Relaxed structures: GdPd

A uniaxial stress strained GdPd along [010]. Positive strain is tensile. The atoms and the rest of the lattice relaxed, so that the only stress is the imposed one.

GdPd (Cmcm), spin-polarized, relaxed in PBEsol (VASP):
{"group": "Cmcm", "cell": {"a": 3.735, "b": 10.516, "c": 4.494}, "sites": [["Gd", "4c", 0, 0.1377, 0.25], ["Pd", "4c", 0, 0.4146, 0.25]]}

GdPd (Cmcm), -0.5% uniaxial strain along [010], spin-polarized, relaxed in PBEsol (VASP):
{"group": "Cmcm", "cell": {"a": 3.738, "b": 10.464, "c": 4.509}, "sites": [["Gd", "4c", 0, 0.1377, 0.25], ["Pd", "4c", 0, 0.4147, 0.25]]}

GdPd (Cmcm), -1% uniaxial strain along [010], spin-polarized, relaxed in PBEsol (VASP):
{"group": "Cmcm", "cell": {"a": 3.74, "b": 10.412, "c": 4.521}, "sites": [["Gd", "4c", 0, 0.1378, 0.25], ["Pd", "4c", 0, 0.4148, 0.25]]}

GdPd (Cmcm), -1.5% uniaxial strain along [010], spin-polarized, relaxed in PBEsol (VASP):
{"group": "Cmcm", "cell": {"a": 3.743, "b": 10.359, "c": 4.534}, "sites": [["Gd", "4c", 0, 0.1378, 0.25], ["Pd", "4c", 0, 0.4149, 0.25]]}

GdPd (Cmcm), -1.5% uniaxial strain along [010], other dimensions held, spin-polarized, relaxed in PBEsol (VASP):
{"group": "Cmcm", "cell": {"a": 3.735, "b": 10.359, "c": 4.494}, "sites": [["Gd", "4c", 0, 0.138, 0.25], ["Pd", "4c", 0, 0.4146, 0.25]]}
